Relaxed structures: Ti4CrFe3

In Ti4CrFe3, every Ti atom was replaced by Zr, Nb or Hf. Each began in the structure of Ti4CrFe3, and the atoms and the lattice relaxed within its symmetry.

Ti4CrFe3 (P4/mmm), relaxed in r2SCAN (VASP):
{"group": "P4/mmm", "cell": {"a": 2.947, "c": 11.927}, "sites": [["Cr", "1c", 0.5, 0.5, 0], ["Fe", "1d", 0.5, 0.5, 0.5], ["Fe", "2h", 0.5, 0.5, 0.2555], ["Ti", "2g", 0, 0, 0.129], ["Ti", "2g", 0, 0, 0.3764]]}

Nb4CrFe3 (P4/mmm), spin-polarized, relaxed in r2SCAN (VASP) (doubtful):
{"group": "P4/mmm", "cell": {"a": 3.082, "c": 12.368}, "sites": [["Cr", "1c", 0.5, 0.5, 0], ["Fe", "1d", 0.5, 0.5, 0.5], ["Fe", "2h", 0.5, 0.5, 0.2488], ["Nb", "2g", 0, 0, 0.125], ["Nb", "2g", 0, 0, 0.3751]]}

Zr4CrFe3 (P4/mmm), held on the lattice of Ti4CrFe3, relaxed in PBEsol (GPAW):
{"group": "P4/mmm", "cell": {"a": 2.932, "c": 11.831}, "sites": [["Cr", "1c", 0.5, 0.5, 0], ["Fe", "1d", 0.5, 0.5, 0.5], ["Fe", "2h", 0.5, 0.5, 0.2534], ["Zr", "2g", 0, 0, 0.1266], ["Zr", "2g", 0, 0, 0.3754]]}

Zr4CrFe3 (P4/mmm), held on the lattice of Ti4CrFe3, relaxed in r2SCAN (VASP):
{"group": "P4/mmm", "cell": {"a": 2.947, "c": 11.927}, "sites": [["Cr", "1c", 0.5, 0.5, 0], ["Fe", "1d", 0.5, 0.5, 0.5], ["Fe", "2h", 0.5, 0.5, 0.254], ["Zr", "2g", 0, 0, 0.1268], ["Zr", "2g", 0, 0, 0.3754]]}
